Relaxed structures: K2N2F

In K2N2F, every K atom was replaced by Na, Rb or Cs. Each began in the structure of K2N2F, and the atoms and the lattice relaxed within its symmetry.

K2N2F (C2/m), relaxed in MS1 (VASP):
{"group": "C2/m", "cell": {"a": 7.02, "b": 3.86, "c": 7.647, "beta": 112.66}, "sites": [["F", "2a", 0, 0, 0], ["K", "4i", 0.248, 0, 0.7854], ["N", "4i", 0.0467, 0.5, 0.4504]]}

K2N2F (C2/m), relaxed in r2SCAN+rVV10 (VASP):
{"group": "C2/m", "cell": {"a": 6.879, "b": 3.739, "c": 7.496, "beta": 112.49}, "sites": [["F", "2a", 0, 0, 0], ["K", "4i", 0.2451, 0, 0.7864], ["N", "4i", 0.0493, 0.5, 0.451]]}

K2N2F (C2/m), relaxed in AM05 (SIESTA):
{"group": "C2/m", "cell": {"a": 6.875, "b": 3.816, "c": 7.605, "beta": 112.81}, "sites": [["F", "2a", 0, 0, 0], ["K", "4i", 0.2465, 0, 0.7845], ["N", "4i", 0.05, 0.5, 0.4505]]}

Na2N2F (C2/m), relaxed in PBEsol (VASP):
{"group": "C2/m", "cell": {"a": 6.043, "b": 3.315, "c": 6.869, "beta": 112.97}, "sites": [["F", "2a", 0, 0, 0], ["N", "4i", 0.0496, 0.5, 0.4407], ["Na", "4i", 0.2477, 0, 0.7923]]}

Na2N2F (C2/m), relaxed in AM05 (SIESTA):
{"group": "C2/m", "cell": {"a": 6.106, "b": 3.356, "c": 6.921, "beta": 113.24}, "sites": [["F", "2a", 0, 0, 0], ["N", "4i", 0.0504, 0.5, 0.4405], ["Na", "4i", 0.2463, 0, 0.7913]]}

Rb2N2F (C2/m), relaxed in PBEsol (VASP):
{"group": "C2/m", "cell": {"a": 7.218, "b": 3.984, "c": 7.925, "beta": 112.39}, "sites": [["F", "2a", 0, 0, 0], ["N", "4i", 0.0477, 0.5, 0.4542], ["Rb", "4i", 0.2478, 0, 0.7843]]}

Rb2N2F (C2/m), relaxed in AM05 (SIESTA):
{"group": "C2/m", "cell": {"a": 7.214, "b": 4.039, "c": 7.951, "beta": 112.86}, "sites": [["F", "2a", 0, 0, 0], ["N", "4i", 0.0496, 0.5, 0.4544], ["Rb", "4i", 0.2455, 0, 0.7832]]}

Cs2N2F (C2/m), relaxed in PBEsol (VASP):
{"group": "C2/m", "cell": {"a": 7.678, "b": 4.194, "c": 8.362, "beta": 111.99}, "sites": [["Cs", "4i", 0.248, 0.5, 0.2148], ["F", "2a", 0, 0, 0], ["N", "4i", 0.0462, 0.5, 0.4581]]}

Cs2N2F (C2/m), relaxed in MS1 (VASP):
{"group": "C2/m", "cell": {"a": 7.938, "b": 4.319, "c": 8.515, "beta": 112.21}, "sites": [["Cs", "4i", 0.2451, 0.5, 0.2149], ["F", "2a", 0, 0, 0], ["N", "4i", 0.0438, 0.5, 0.4581]]}

Cs2N2F (C2/m), relaxed in r2SCAN+rVV10 (VASP):
{"group": "C2/m", "cell": {"a": 7.694, "b": 4.165, "c": 8.381, "beta": 111.62}, "sites": [["Cs", "4i", 0.2493, 0, 0.7864], ["F", "2a", 0, 0, 0], ["N", "4i", 0.0476, 0.5, 0.4597]]}

Cs2N2F (C2/m), relaxed in AM05 (SIESTA):
{"group": "C2/m", "cell": {"a": 7.642, "b": 4.209, "c": 8.34, "beta": 112.53}, "sites": [["Cs", "4i", 0.2491, 0, 0.784], ["F", "2a", 0, 0, 0], ["N", "4i", 0.0486, 0.5, 0.4583]]}

Rb2N2F (C2/m), held on the lattice of K2N2F, relaxed in r2SCAN (VASP):
{"group": "C2/m", "cell": {"a": 6.935, "b": 3.783, "c": 7.545, "beta": 112.62}, "sites": [["F", "2a", 0, 0, 0], ["N", "4i", 0.0538, 0.5, 0.4563], ["Rb", "4i", 0.2407, 0, 0.7877]]}

Rb2N2F (C2/m), held on the lattice of K2N2F, relaxed in PBEsol (VASP):
{"group": "C2/m", "cell": {"a": 6.863, "b": 3.779, "c": 7.556, "beta": 112.57}, "sites": [["F", "2a", 0, 0, 0], ["N", "4i", 0.054, 0.5, 0.4557], ["Rb", "4i", 0.2405, 0, 0.7863]]}

Rb2N2F (C2/m), held on the lattice of K2N2F, relaxed in AM05 (SIESTA):
{"group": "C2/m", "cell": {"a": 6.877, "b": 3.815, "c": 7.606, "beta": 112.82}, "sites": [["F", "2a", 0, 0, 0], ["N", "4i", 0.0553, 0.5, 0.4556], ["Rb", "4i", 0.2397, 0, 0.786]]}
